Relaxed structures: In3Ga2AlN6

The amount of O in In3Ga2AlN6 was varied, by putting it in place of one N atom (site 1 of 4) in cells of 24 and 12 atoms. In each cell the atoms and the lattice relaxed.

In3Ga2AlN6 (R3), relaxed in BEEF-vdW (VASP):
{"group": "R3", "cell": {"a": 5.868, "c": 16.688}, "sites": [["Al", "3a", 0, 0, 0.5017], ["Ga", "3a", 0, 0, 0.1677], ["Ga", "3a", 0, 0, 0.8354], ["In", "9b", 0.0027, 0.3347, 0.3342], ["N", "3a", 0, 0, 0.2841], ["N", "3a", 0, 0, 0.6147], ["N", "3a", 0, 0, 0.9523], ["N", "9b", 0.001, 0.3234, 0.4666]]}

In3Ga2AlN6 (R3), relaxed in HSE06 (VASP):
{"group": "R3", "cell": {"a": 5.786, "c": 16.404}, "sites": [["Al", "3a", 0, 0, 0.5016], ["Ga", "3a", 0, 0, 0.1677], ["Ga", "3a", 0, 0, 0.8353], ["In", "9b", 0.0023, 0.3344, 0.3341], ["N", "3a", 0, 0, 0.2844], ["N", "3a", 0, 0, 0.6155], ["N", "3a", 0, 0, 0.9525], ["N", "9b", 0.0009, 0.3255, 0.4664]]}

O substituting for N (site 1 of 4) in In3Ga2AlN6 (R3), 8.33% O, relaxed in r2SCAN (our DFT code):
24
Lattice="2.8922 -5.0094 0 2.8922 5.0094 0 0 3.3396 11.069" pbc="T T T"
N 2.892 1.67 0.82
N 2.892 5.009 0.797
N 2.892 -1.67 0.853
Al 2.892 -1.67 2.72
Ga 2.892 1.67 2.738
Ga 2.892 5.009 2.72
N 1.953 -0.043 3.31
N 4.845 1.713 3.31
N 1.878 3.34 3.31
In 1.907 -0.026 5.482
In 4.853 1.664 5.482
In 1.917 3.371 5.482
N 2.892 -1.67 6.364
O 2.892 1.67 6.408
N 2.892 5.009 6.399
Ga 2.892 -1.67 8.294
Al 2.892 5.009 8.28
Ga 2.892 1.67 8.366
N 1.88 0.01 8.85
N 4.836 1.623 8.85
N 1.961 3.376 8.85
In 1.926 0.009 11.055
In 4.814 1.663 11.055
In 1.937 3.337 11.055

O substituting for N (site 1 of 4) in In3Ga2AlN6 (R3), 8.33% O, relaxed in PBEsol (our DFT code):
24
Lattice="2.8894 -5.0046 0 2.8894 5.0046 0 0 3.3364 11.0543" pbc="T T T"
N 2.889 -1.668 0.847
N 2.889 1.668 0.818
N 2.889 5.005 0.794
Al 2.889 -1.668 2.719
Ga 2.889 1.668 2.738
Ga 2.889 5.005 2.719
N 1.949 -0.04 3.307
N 4.839 1.708 3.307
N 1.88 3.336 3.307
In 1.904 -0.028 5.473
In 4.851 1.663 5.473
In 1.913 3.37 5.473
N 2.889 -1.668 6.355
O 2.889 1.668 6.394
N 2.889 5.005 6.387
Ga 2.889 -1.668 8.287
Al 2.889 5.005 8.274
Ga 2.889 1.668 8.358
N 1.882 0.009 8.84
N 4.83 1.625 8.84
N 1.956 3.371 8.84
In 1.924 0.008 11.038
In 4.81 1.662 11.038
In 1.935 3.334 11.038

O substituting for N (site 1 of 4) in In3Ga2AlN6 (R3), 8.33% O, relaxed in BEEF-vdW (VASP):
24
Lattice="2.934 -5.0819 0 2.934 5.0819 0 0 3.3879 11.2249" pbc="T T T"
N 2.934 1.694 0.831
N 2.934 5.082 0.802
N 2.934 -1.694 0.872
Al 2.934 -1.694 2.757
Ga 2.934 1.694 2.776
Ga 2.934 5.082 2.754
N 1.987 -0.054 3.356
N 4.921 1.748 3.356
N 1.893 3.388 3.356
In 1.928 -0.036 5.558
In 4.936 1.687 5.558
In 1.939 3.431 5.558
N 2.934 -1.694 6.455
O 2.934 1.694 6.481
N 2.934 5.082 6.498
Ga 2.934 -1.694 8.413
Al 2.934 5.082 8.399
Ga 2.934 1.694 8.485
N 1.895 0.011 8.976
N 4.911 1.635 8.976
N 1.996 3.435 8.976
In 1.953 0.011 11.214
In 4.882 1.686 11.214
In 1.967 3.385 11.214

O substituting for N (site 1 of 4) in In3Ga2AlN6 (R3), 8.33% O, relaxed in r2SCAN+rVV10 (our DFT code):
24
Lattice="2.8839 -4.9951 0 2.8839 4.9951 0 0 3.3301 11.049" pbc="T T T"
N 2.884 1.665 0.82
N 2.884 4.995 0.796
N 2.884 -1.665 0.852
Al 2.884 -1.665 2.715
Ga 2.884 1.665 2.734
Ga 2.884 4.995 2.716
N 1.947 -0.043 3.304
N 4.831 1.707 3.304
N 1.874 3.33 3.304
In 1.902 -0.024 5.471
In 4.837 1.659 5.471
In 1.912 3.36 5.471
N 2.884 -1.665 6.354
O 2.884 1.665 6.4
N 2.884 4.995 6.388
Ga 2.884 -1.665 8.279
Al 2.884 4.995 8.266
Ga 2.884 1.665 8.352
N 1.875 0.009 8.834
N 4.822 1.619 8.834
N 1.954 3.366 8.834
In 1.92 0.009 11.032
In 4.8 1.659 11.032
In 1.931 3.328 11.032

O substituting for N (site 1 of 4) in In3Ga2AlN6 (R3), 8.33% O, relaxed in HSE06 (VASP):
24
Lattice="2.8929 -5.0106 0 2.8929 5.0106 0 0 3.3404 11.0334" pbc="T T T"
N 2.893 -1.67 0.841
N 2.893 1.67 0.812
N 2.893 5.011 0.785
Al 2.893 -1.67 2.711
Ga 2.893 1.67 2.73
Ga 2.893 5.011 2.708
N 1.953 -0.043 3.305
N 4.847 1.713 3.305
N 1.879 3.341 3.305
In 1.905 -0.031 5.467
In 4.86 1.665 5.467
In 1.914 3.376 5.467
N 2.893 -1.67 6.337
O 2.893 1.67 6.374
N 2.893 5.011 6.371
Ga 2.893 -1.67 8.267
Ga 2.893 1.67 8.34
Al 2.893 5.011 8.256
N 1.881 0.011 8.826
N 4.836 1.624 8.826
N 1.961 3.376 8.826
In 1.925 0.009 11.024
In 4.816 1.663 11.024
In 1.938 3.339 11.024

O substituting for N (site 1 of 4) in In3Ga2AlN6 (R3), 16.7% O, relaxed in r2SCAN (our DFT code):
12
Lattice="2.8773 -4.9837 0 2.8773 4.9837 0 -2.8773 1.6612 5.6057" pbc="T T T"
N 2.877 1.661 0.842
N 2.877 -1.661 0.859
O 0 0 0.935
Al 2.877 -1.661 2.744
Ga 2.877 1.661 2.777
Ga 0 0 2.864
N 1.938 -0.05 3.341
N -0.926 1.704 3.341
N 1.865 3.33 3.341
In 1.915 -0.008 5.551
In -0.95 1.663 5.551
In 1.912 3.329 5.551

O substituting for N (site 1 of 4) in In3Ga2AlN6 (R3), 16.7% O, relaxed in PBEsol (our DFT code):
12
Lattice="2.8751 -4.9797 0 2.8751 4.9797 0 -2.8751 1.6599 5.5962" pbc="T T T"
N 2.875 1.66 0.84
N 2.875 -1.66 0.853
O 0 0 0.929
Al 2.875 -1.66 2.743
Ga 2.875 1.66 2.777
Ga 0 0 2.863
N 1.936 -0.047 3.337
N -0.928 1.7 3.337
N 1.866 3.326 3.337
In 1.913 -0.011 5.539
In -0.947 1.662 5.539
In 1.909 3.328 5.539

O substituting for N (site 1 of 4) in In3Ga2AlN6 (R3), 16.7% O, relaxed in BEEF-vdW (VASP):
12
Lattice="2.9226 -5.0621 0 2.9226 5.0621 0 -2.9226 1.6874 5.6844" pbc="T T T"
N 2.923 -1.687 0.886
O 0 0 0.921
N 2.923 1.687 0.858
Al 2.923 -1.687 2.787
Ga 2.923 1.687 2.82
Ga 0 0 2.896
N 1.974 -0.06 3.389
N -0.935 1.74 3.389
N 1.883 3.383 3.389
In 1.935 -0.023 5.631
In -0.947 1.687 5.631
In 1.935 3.398 5.631

O substituting for N (site 1 of 4) in In3Ga2AlN6 (R3), 16.7% O, relaxed in r2SCAN+rVV10 (our DFT code):
12
Lattice="2.868 -4.9675 0 2.868 4.9675 0 -2.868 1.6558 5.5963" pbc="T T T"
N 2.868 1.656 0.841
N 2.868 -1.656 0.856
O 0 0 0.942
Al 2.868 -1.656 2.738
Ga 2.868 1.656 2.772
Ga 0 0 2.862
N 1.933 -0.049 3.335
N -0.924 1.698 3.335
N 1.859 3.318 3.335
In 1.912 -0.005 5.54
In -0.951 1.658 5.54
In 1.908 3.314 5.54

O substituting for N (site 1 of 4) in In3Ga2AlN6 (R3), 16.7% O, relaxed in HSE06 (VASP):
12
Lattice="2.8744 -4.9787 0 2.8744 4.9787 0 -2.8744 1.6596 5.5932" pbc="T T T"
N 2.874 -1.66 0.844
N 2.874 1.66 0.84
O 0 0 0.94
Al 2.874 -1.66 2.732
Ga 2.874 1.66 2.775
Ga 0 0 2.861
N 1.934 -0.052 3.334
N -0.922 1.701 3.334
N 1.862 3.329 3.334
In 1.918 -0.009 5.54
In -0.952 1.665 5.54
In 1.908 3.322 5.54
